Relaxed structures: Nb2HfCN2

Superlattices of Nb2HfCN2 and Zr2HfCN2 were built with (100) interfaces. Each has n planes of Nb and then n of Zr, and n was varied. Each stands free: its atoms and lattice relaxed, so the two kinds of layer share one in-plane lattice. The two pure crystals are given unstrained, in the same structure.

Nb2HfCN2 (I4/mmm), relaxed in PBE (VASP):
{"group": "I4/mmm", "cell": {"a": 3.182, "c": 13.404}, "sites": [["C", "2b", 0, 0, 0.5], ["Hf", "2a", 0, 0, 0], ["N", "4e", 0, 0, 0.1676], ["Nb", "4e", 0, 0, 0.3362]]}
